Relaxed structures: Cd2Zn3S2Te3

Biaxial strain was applied to Cd2Zn3S2Te3 in the (0001) plane. Positive strain is tensile. Indices refer to the conventional cell of the ordered crystal (R3m). The atoms and the rest of the lattice relaxed, so that the only stress is the imposed one.

Cd2Zn3S2Te3 (R3m), relaxed in N12 (VASP):
{"group": "R3m", "cell": {"a": 4.226, "c": 52.022}, "sites": [["Cd", "3a", 0, 0, 0.5011], ["Cd", "3a", 0, 0, 0.7002], ["S", "3a", 0, 0, 0.4524], ["S", "3a", 0, 0, 0.8497], ["Te", "3a", 0, 0, 0.0572], ["Te", "3a", 0, 0, 0.2454], ["Te", "3a", 0, 0, 0.6468], ["Zn", "3a", 0, 0, 0.1074], ["Zn", "3a", 0, 0, 0.2957], ["Zn", "3a", 0, 0, 0.8942]]}

Cd2Zn3S2Te3 (R3m), relaxed in r2SCAN+D4 (our DFT code):
{"group": "R3m", "cell": {"a": 4.23, "c": 52.13}, "sites": [["Cd", "3a", 0, 0, 0.5012], ["Cd", "3a", 0, 0, 0.7001], ["S", "3a", 0, 0, 0.4524], ["S", "3a", 0, 0, 0.8496], ["Te", "3a", 0, 0, 0.0575], ["Te", "3a", 0, 0, 0.2452], ["Te", "3a", 0, 0, 0.6467], ["Zn", "3a", 0, 0, 0.1078], ["Zn", "3a", 0, 0, 0.2955], ["Zn", "3a", 0, 0, 0.894]]}

Cd2Zn3S2Te3 (R3m), +0.8% biaxial strain in the (0001) plane, relaxed in HSE06 (our DFT code):
{"group": "R3m", "cell": {"a": 4.299, "c": 52.228}, "sites": [["Cd", "3a", 0, 0, 0.2994], ["Cd", "3a", 0, 0, 0.4987], ["S", "3a", 0, 0, 0.1507], ["S", "3a", 0, 0, 0.5476], ["Te", "3a", 0, 0, 0.3532], ["Te", "3a", 0, 0, 0.7549], ["Te", "3a", 0, 0, 0.943], ["Zn", "3a", 0, 0, 0.1059], ["Zn", "3a", 0, 0, 0.7041], ["Zn", "3a", 0, 0, 0.8924]]}

Cd2Zn3S2Te3 (R3m), +0.8% biaxial strain in the (0001) plane, relaxed in PBEsol (our DFT code):
{"group": "R3m", "cell": {"a": 4.246, "c": 51.596}, "sites": [["Cd", "3a", 0, 0, 0.5013], ["Cd", "3a", 0, 0, 0.7004], ["S", "3a", 0, 0, 0.4522], ["S", "3a", 0, 0, 0.8493], ["Te", "3a", 0, 0, 0.0572], ["Te", "3a", 0, 0, 0.2451], ["Te", "3a", 0, 0, 0.6467], ["Zn", "3a", 0, 0, 0.1079], ["Zn", "3a", 0, 0, 0.2958], ["Zn", "3a", 0, 0, 0.8941]]}

Cd2Zn3S2Te3 (R3m), +0.8% biaxial strain in the (0001) plane, relaxed in r2SCAN (our DFT code):
{"group": "R3m", "cell": {"a": 4.283, "c": 52.039}, "sites": [["Cd", "3a", 0, 0, 0.5014], ["Cd", "3a", 0, 0, 0.7004], ["S", "3a", 0, 0, 0.4524], ["S", "3a", 0, 0, 0.8494], ["Te", "3a", 0, 0, 0.0572], ["Te", "3a", 0, 0, 0.245], ["Te", "3a", 0, 0, 0.6465], ["Zn", "3a", 0, 0, 0.1078], ["Zn", "3a", 0, 0, 0.2957], ["Zn", "3a", 0, 0, 0.8941]]}

Cd2Zn3S2Te3 (R3m), +0.8% biaxial strain in the (0001) plane, relaxed in N12 (VASP):
{"group": "R3m", "cell": {"a": 4.26, "c": 51.736}, "sites": [["Cd", "3a", 0, 0, 0.2994], ["Cd", "3a", 0, 0, 0.4988], ["S", "3a", 0, 0, 0.1507], ["S", "3a", 0, 0, 0.5476], ["Te", "3a", 0, 0, 0.3532], ["Te", "3a", 0, 0, 0.7549], ["Te", "3a", 0, 0, 0.9429], ["Zn", "3a", 0, 0, 0.106], ["Zn", "3a", 0, 0, 0.7041], ["Zn", "3a", 0, 0, 0.8924]]}

Cd2Zn3S2Te3 (R3m), +1.6% biaxial strain in the (0001) plane, relaxed in HSE06 (our DFT code):
{"group": "R3m", "cell": {"a": 4.333, "c": 51.959}, "sites": [["Cd", "3a", 0, 0, 0.5014], ["Cd", "3a", 0, 0, 0.7008], ["S", "3a", 0, 0, 0.4523], ["S", "3a", 0, 0, 0.8491], ["Te", "3a", 0, 0, 0.0568], ["Te", "3a", 0, 0, 0.245], ["Te", "3a", 0, 0, 0.6467], ["Zn", "3a", 0, 0, 0.1077], ["Zn", "3a", 0, 0, 0.296], ["Zn", "3a", 0, 0, 0.8942]]}

Cd2Zn3S2Te3 (R3m), +1.6% biaxial strain in the (0001) plane, relaxed in PBEsol (our DFT code):
{"group": "R3m", "cell": {"a": 4.28, "c": 51.312}, "sites": [["Cd", "3a", 0, 0, 0.5015], ["Cd", "3a", 0, 0, 0.7006], ["S", "3a", 0, 0, 0.4521], ["S", "3a", 0, 0, 0.8491], ["Te", "3a", 0, 0, 0.057], ["Te", "3a", 0, 0, 0.2449], ["Te", "3a", 0, 0, 0.6465], ["Zn", "3a", 0, 0, 0.108], ["Zn", "3a", 0, 0, 0.2959], ["Zn", "3a", 0, 0, 0.8942]]}

Cd2Zn3S2Te3 (R3m), +1.6% biaxial strain in the (0001) plane, relaxed in r2SCAN (our DFT code):
{"group": "R3m", "cell": {"a": 4.317, "c": 51.764}, "sites": [["Cd", "3a", 0, 0, 0.5016], ["Cd", "3a", 0, 0, 0.7006], ["S", "3a", 0, 0, 0.4523], ["S", "3a", 0, 0, 0.8493], ["Te", "3a", 0, 0, 0.057], ["Te", "3a", 0, 0, 0.2449], ["Te", "3a", 0, 0, 0.6464], ["Zn", "3a", 0, 0, 0.1078], ["Zn", "3a", 0, 0, 0.2958], ["Zn", "3a", 0, 0, 0.8942]]}

Cd2Zn3S2Te3 (R3m), +1.6% biaxial strain in the (0001) plane, relaxed in N12 (VASP):
{"group": "R3m", "cell": {"a": 4.294, "c": 51.475}, "sites": [["Cd", "3a", 0, 0, 0.5014], ["Cd", "3a", 0, 0, 0.7008], ["S", "3a", 0, 0, 0.4523], ["S", "3a", 0, 0, 0.8492], ["Te", "3a", 0, 0, 0.0569], ["Te", "3a", 0, 0, 0.245], ["Te", "3a", 0, 0, 0.6467], ["Zn", "3a", 0, 0, 0.1076], ["Zn", "3a", 0, 0, 0.296], ["Zn", "3a", 0, 0, 0.8941]]}

Cd2Zn3S2Te3 (R3m), +2.4% biaxial strain in the (0001) plane, relaxed in HSE06 (our DFT code):
{"group": "R3m", "cell": {"a": 4.367, "c": 51.695}, "sites": [["Cd", "3a", 0, 0, 0.299], ["Cd", "3a", 0, 0, 0.4984], ["S", "3a", 0, 0, 0.151], ["S", "3a", 0, 0, 0.5478], ["Te", "3a", 0, 0, 0.3534], ["Te", "3a", 0, 0, 0.7552], ["Te", "3a", 0, 0, 0.9434], ["Zn", "3a", 0, 0, 0.1057], ["Zn", "3a", 0, 0, 0.7038], ["Zn", "3a", 0, 0, 0.8923]]}

Cd2Zn3S2Te3 (R3m), +2.4% biaxial strain in the (0001) plane, relaxed in PBEsol (our DFT code):
{"group": "R3m", "cell": {"a": 4.314, "c": 51.034}, "sites": [["Cd", "3a", 0, 0, 0.5016], ["Cd", "3a", 0, 0, 0.7009], ["S", "3a", 0, 0, 0.452], ["S", "3a", 0, 0, 0.849], ["Te", "3a", 0, 0, 0.0568], ["Te", "3a", 0, 0, 0.2448], ["Te", "3a", 0, 0, 0.6464], ["Zn", "3a", 0, 0, 0.1081], ["Zn", "3a", 0, 0, 0.2961], ["Zn", "3a", 0, 0, 0.8943]]}

Cd2Zn3S2Te3 (R3m), +2.4% biaxial strain in the (0001) plane, relaxed in r2SCAN (our DFT code):
{"group": "R3m", "cell": {"a": 4.351, "c": 51.494}, "sites": [["Cd", "3a", 0, 0, 0.2991], ["Cd", "3a", 0, 0, 0.4983], ["S", "3a", 0, 0, 0.1509], ["S", "3a", 0, 0, 0.5478], ["Te", "3a", 0, 0, 0.3537], ["Te", "3a", 0, 0, 0.7553], ["Te", "3a", 0, 0, 0.9431], ["Zn", "3a", 0, 0, 0.1057], ["Zn", "3a", 0, 0, 0.704], ["Zn", "3a", 0, 0, 0.8921]]}

Cd2Zn3S2Te3 (R3m), +2.4% biaxial strain in the (0001) plane, relaxed in N12 (VASP):
{"group": "R3m", "cell": {"a": 4.328, "c": 51.217}, "sites": [["Cd", "3a", 0, 0, 0.5015], ["Cd", "3a", 0, 0, 0.701], ["S", "3a", 0, 0, 0.4522], ["S", "3a", 0, 0, 0.8491], ["Te", "3a", 0, 0, 0.0567], ["Te", "3a", 0, 0, 0.2449], ["Te", "3a", 0, 0, 0.6466], ["Zn", "3a", 0, 0, 0.1077], ["Zn", "3a", 0, 0, 0.2962], ["Zn", "3a", 0, 0, 0.8942]]}

Cd2Zn3S2Te3 (R3m), +2.4% biaxial strain in the (0001) plane, relaxed in r2SCAN+D4 (our DFT code):
{"group": "R3m", "cell": {"a": 4.332, "c": 51.284}, "sites": [["Cd", "3a", 0, 0, 0.5017], ["Cd", "3a", 0, 0, 0.7008], ["S", "3a", 0, 0, 0.4522], ["S", "3a", 0, 0, 0.849], ["Te", "3a", 0, 0, 0.0569], ["Te", "3a", 0, 0, 0.2447], ["Te", "3a", 0, 0, 0.6463], ["Zn", "3a", 0, 0, 0.108], ["Zn", "3a", 0, 0, 0.296], ["Zn", "3a", 0, 0, 0.8943]]}

Cd2Zn3S2Te3 (R3m), +2.4% biaxial strain in the (0001) plane, other dimensions held, relaxed in HSE06 (our DFT code):
{"group": "R3m", "cell": {"a": 4.367, "c": 52.505}, "sites": [["Cd", "3a", 0, 0, 0.2992], ["Cd", "3a", 0, 0, 0.4986], ["S", "3a", 0, 0, 0.1507], ["S", "3a", 0, 0, 0.5475], ["Te", "3a", 0, 0, 0.3532], ["Te", "3a", 0, 0, 0.7549], ["Te", "3a", 0, 0, 0.9433], ["Zn", "3a", 0, 0, 0.1059], ["Zn", "3a", 0, 0, 0.704], ["Zn", "3a", 0, 0, 0.8926]]}

Cd2Zn3S2Te3 (R3m), +2.4% biaxial strain in the (0001) plane, other dimensions held, relaxed in PBEsol (our DFT code):
{"group": "R3m", "cell": {"a": 4.314, "c": 51.887}, "sites": [["Cd", "3a", 0, 0, 0.5014], ["Cd", "3a", 0, 0, 0.7006], ["S", "3a", 0, 0, 0.4523], ["S", "3a", 0, 0, 0.8493], ["Te", "3a", 0, 0, 0.0569], ["Te", "3a", 0, 0, 0.245], ["Te", "3a", 0, 0, 0.6466], ["Zn", "3a", 0, 0, 0.1077], ["Zn", "3a", 0, 0, 0.2959], ["Zn", "3a", 0, 0, 0.8942]]}

Cd2Zn3S2Te3 (R3m), +2.4% biaxial strain in the (0001) plane, other dimensions held, relaxed in r2SCAN (our DFT code):
{"group": "R3m", "cell": {"a": 4.351, "c": 52.323}, "sites": [["Cd", "3a", 0, 0, 0.2993], ["Cd", "3a", 0, 0, 0.4985], ["S", "3a", 0, 0, 0.1505], ["S", "3a", 0, 0, 0.5476], ["Te", "3a", 0, 0, 0.3535], ["Te", "3a", 0, 0, 0.755], ["Te", "3a", 0, 0, 0.9431], ["Zn", "3a", 0, 0, 0.1058], ["Zn", "3a", 0, 0, 0.7042], ["Zn", "3a", 0, 0, 0.8924]]}

Cd2Zn3S2Te3 (R3m), +2.4% biaxial strain in the (0001) plane, other dimensions held, relaxed in N12 (VASP):
{"group": "R3m", "cell": {"a": 4.328, "c": 52.019}, "sites": [["Cd", "3a", 0, 0, 0.5014], ["Cd", "3a", 0, 0, 0.7006], ["S", "3a", 0, 0, 0.4524], ["S", "3a", 0, 0, 0.8496], ["Te", "3a", 0, 0, 0.0567], ["Te", "3a", 0, 0, 0.2451], ["Te", "3a", 0, 0, 0.6466], ["Zn", "3a", 0, 0, 0.1073], ["Zn", "3a", 0, 0, 0.296], ["Zn", "3a", 0, 0, 0.8943]]}
